Computed properties of Ir2Co3Ni3 (Pmm2)

This crystal was derived from IrCo3 (Imm2) by making a 1 + 1 superlattice of Co and Ni (100) planes ({11-20} on the underlying hexagonal axes).

The geometry is from r2SCAN (our DFT code, 500 eV cutoff) under symmetry constraints. Single-point runs followed with the hybrid HSE06 (our DFT code). Values from PBEsol (our DFT code) and the machine-learned potential SevenNet-0 follow a separate relaxation.

Computing times, on virtual CPUs of a shared AMD EPYC server
Method | k-points | One run
r2SCAN (our DFT code) | 15×9×5 | 2.4 min on 2 CPUs
r2SCAN (GPAW) | 15×9×5 | not given
PBEsol (our DFT code) | 15×9×5 | 2.2 min on 1 CPU
TM (VASP) | 15×9×5 | not given
r2SCAN+rVV10 (our DFT code) | 15×9×5 | 1.9 min on 2 CPUs
HSE06 (our DFT code) | 14×9×5 | 2.4 min on 16 CPUs
HSE12s (our DFT code) | 14×9×5 | 3.9 min on 16 CPUs
SevenNet-0 | n/a | under 1 s on 1 CPU
PBEsol+DMFT (w2dynamics) | 14×8×4 | not given
One run is the wall time to compute the 8-atom cell from scratch, at fixed geometry with those k-points, plus any analysis of its bands, orbitals and charges, which differs between methods. DMFT's k-points and times are for primitive cells, which can have fewer atoms, and one run covers its bands and all the iterations of its loop.

r2SCAN tends to overstate a metal's moments. HSE06 tends to make a metal's bands too wide and its moments too large, so a GGA is often nearer to measurement. The density of states is a broadened average over interpolated bands, and can be 20% or more from the value at the Fermi level itself. Bulk Ir2Co3Ni3 (1 + 1 superlattice) was computed with parallel spins. At its relaxed geometry under PBEsol, the lower of two antiparallel starts ends about 20 meV per magnetic atom higher, and no other order was tried.

Orthorhombic, Pmm2 (No. 25), with a = 2.578 Å, b = 8.246 Å, c = 4.439 Å
Ni 1a (0, 0, 0.991), 2g (0, 0.251, 0.667)
Co 1d (1/2, 1/2, 0.497), 2h (1/2, 0.250, 0.170)
Ir 1b (0, 1/2, 0.998), 1c (1/2, 0, 0.496)

Formation energy (eV/atom): r2SCAN gives −0.004, PBEsol gives 0.023, SevenNet-0 gives 0.046
Spin moment per atom (μB): r2SCAN gives 1.15, HSE06 gives 1.25, PBEsol gives 0.97
Volume per atom (Å³): r2SCAN gives 11.80, PBEsol gives 11.52, SevenNet-0 gives 11.82
Bulk modulus (GPa): SevenNet-0 gives 190
Density of states within 0.4 eV of E_F (states/eV per atom): r2SCAN gives 0.88, HSE06 gives 0.36, PBEsol gives 1.22

It has no band gap in r2SCAN, and the states at the Fermi level are mainly Co d, Ni d and Ir d. It has none in HSE06 or HSE12s either. Dynamical mean-field theory (PBEsol+DMFT in w2dynamics; U = 7.3 eV and J = 0.88 eV on Co d; U = 8.5 eV and J = 0.93 eV on Ni d) describes the paramagnet at 600 K. Such results depend on U and J. The paramagnet is a Fermi liquid. It has a mass enhancement of 2.1 and unscreened d moments of up to 0.9 μB.

At 0 K, SevenNet-0 finds no imaginary vibration in a supercell of 64 atoms.